Pr2Cr12P7 (Pm)

The starting structure is that of Dy2Fe12P7 (P-6), with Dy replaced by Pr, and Fe replaced by Cr.

VASP relaxed the atoms and the lattice in PBE, with PBE PAW potentials (P, Cr_pv, Pr_3), a 520 eV cutoff, Gaussian smearing of 0.1 eV and 3×3×7 k-points along the computed cell's own vectors. The spins are collinear and spin–orbit coupling is left out, so no moment has an orbital part. An atom's moment is the part within a sphere round it, so the atoms' moments needn't add up to the cell's. In a test, such moments on V to Ni lay typically 0.2 to 0.4 μB from measured ordered moments. In a test, a search of spin orders like the one below ended with antiparallel spins for three in four known antiferromagnets, and with parallel ones for seven in eight ferromagnets.

Computing times, on virtual CPUs of a shared Intel Xeon server
Method | k-points | Work | Runs | Total CPU time
PBE (VASP) | 3×3×7 | 1 cell of 21 atoms, relaxed | 12 | 18 h
A total includes any relaxation, mostly from another method's geometry, and further runs for band edges, spin states, other properties or references, whose cells and meshes can differ.

The relaxed crystal lies within 0.1 Å of the higher symmetry P-6. In a test of crystals so near a higher symmetry, about one in twenty had stopped over 1 meV per atom short of its minimum. The 4f electrons of Pr are frozen in the core, as in Pr³⁺, so no computed moment includes theirs. By Hund's rules the free ion has 3.2 μB, from spin and orbit together, and a crystal's field can lower that. The PBE formation energy is against the pure elements, each relaxed by the same method, and has no fitted corrections. In a test on known compounds, such values lay typically 0.05 eV per atom from measured enthalpies, and over 0.18 in one case of ten. It doesn't show whether the crystal is stable against other compounds.

The crystal is monoclinic (Pm). Its 21-atom cell in fractional coordinates:
a, b, c = 9.567, 9.531, 3.704 Å; α, β, γ = 90°, 90°, 120.04°
P 0.6073 0.0646 0
P 0.9291 0.5406 0
P 0.4592 0.3884 0
P 0.7461 0.7908 0.5
P 0.2109 0.9564 0.5
P 0.0478 0.2588 0.5
P 0.3314 0.6663 0
Cr 0.3746 0.096 0
Cr 0.8981 0.2706 0
Cr 0.7253 0.6279 0
Cr 0.6102 0.819 0
Cr 0.1749 0.7888 0
Cr 0.2138 0.3886 0
Cr 0.7612 0.0543 0.5
Cr 0.9494 0.7084 0.5
Cr 0.291 0.2419 0.5
Cr 0.4258 0.8803 0.5
Cr 0.1188 0.5466 0.5
Cr 0.4578 0.5776 0.5
Pr 0.0014 0.0023 0
Pr 0.6658 0.3318 0.5

Spin moments in μB, without the 4f electrons of Pr, in the same order of atoms:
PBE: 0.04 −0.01 −0.04 −0.03 0.03 0.00 −0.01 −1.83 −1.81 1.70 −1.16 1.14 −1.21 1.84 −1.57 1.48 −2.11 2.21 2.26 0.00 −0.01

Property | Method and value
Net spin moment of the 21-atom cell, without the 4f electrons of Pr | PBE gives 0.91 μB
Formation energy | PBE gives −0.515 eV/atom
Volume | PBE gives 13.92 Å³ per atom

In PBE the state given has antiparallel spins that don't cancel, and no gap or one of under 0.1 eV. Its spins started with sizes of 3 μB on Cr. The crystal was first relaxed from a start with parallel spins, and two other patterns of signs were then tried at that geometry. The lower lay 18 meV per atom of Cr below the first state, so it was relaxed in its turn and is the one given. The first had antiparallel spins that don't cancel, with a net moment of 7.50 μB for this cell. An order that wasn't tried may lie lower. The relaxation kept the symmetry of the atoms and their starting spins. Any distortions of under 0.02 Å were then averaged out. The crystal started in the space group P-6 and ended in Pm. That change may belong to this one state at 0 K, and need not be seen in a sample.